Crystal record: Sc3AlO (Cmmm)

The starting structure is a calculated one from the Alexandria database (agm003129541).

How was it computed?
Structure relaxed by r2SCAN in our DFT code. Relaxed separately: the hybrid HSE06 (our DFT code) and PBEsol (our DFT code).

Computing times, on virtual CPUs of a shared AMD EPYC server
Method | k-points | One run
r2SCAN (our DFT code) | 6×6×7 | 65 s on 1 CPU
PBEsol (our DFT code) | 6×6×7 | 42 s on 1 CPU
TM (VASP) | 6×6×7 | not given
r2SCAN+D3(BJ)-ATM (our DFT code) | 6×6×7 | 33 s on 1 CPU
HSE06 (our DFT code) | 6×6×7 | 39 s on 6 CPUs
One run is the wall time to compute the 10-atom cell from scratch, at fixed geometry with those k-points, plus any analysis of its bands, orbitals and charges, which differs between methods.

The resistivity is only the part that phonons cause in a perfect, ordered crystal, by the Boltzmann equation with harmonic phonons and no thermal expansion. In tests, half of 74 compounds measured 1.1 to 2 times r2SCAN's value, or 1.2 to 2.1 times PBEsol's, in part from their defects. A quarter measured more, carbides often several times as much, and a few about a third less than was computed. Oxides are less sure: in IrO₂, both functionals give only about a quarter of a clean crystal's value. The mean over directions is the inverse of the mean conductivity, and is near a polycrystal's value. HSE06 tends to make a metal's bands too wide and its moments too large, so a GGA is often nearer to measurement.

Where are the atoms?
The crystal is orthorhombic (Cmmm). Its primitive cell in fractional coordinates:
a, b, c = 7.128, 7.128, 4.277 Å; α, β, γ = 90°, 90°, 128.71°
O 0.8727 0.1273 0
O 0.1273 0.8727 0
Al 0.6272 0.3728 0.5
Al 0.3728 0.6272 0.5
Sc 0 0.5 0
Sc 0.5 0 0
Sc 0.2479 0.2479 0
Sc 0.7521 0.7521 0
Sc 0.8693 0.1307 0.5
Sc 0.1307 0.8693 0.5

What is known of its stability?
At 0 K, r2SCAN finds no imaginary vibration in a supercell of 120 atoms.

What does the calculation predict?
Method | Formation energy (eV/atom) | Volume per atom (Å³) | Resistivity from phonons at 300 K (mean over directions), in μΩ cm | Bulk modulus (GPa)
r2SCAN | −1.544 | 16.96 | 42.3 | n/a
HSE06 | −1.470 | 16.97 | n/a | n/a
PBEsol | −1.492 | 16.55 | 39.8 | 103

It has no band gap in r2SCAN, and the states at the Fermi level are mainly Sc d. It has none in HSE06 either.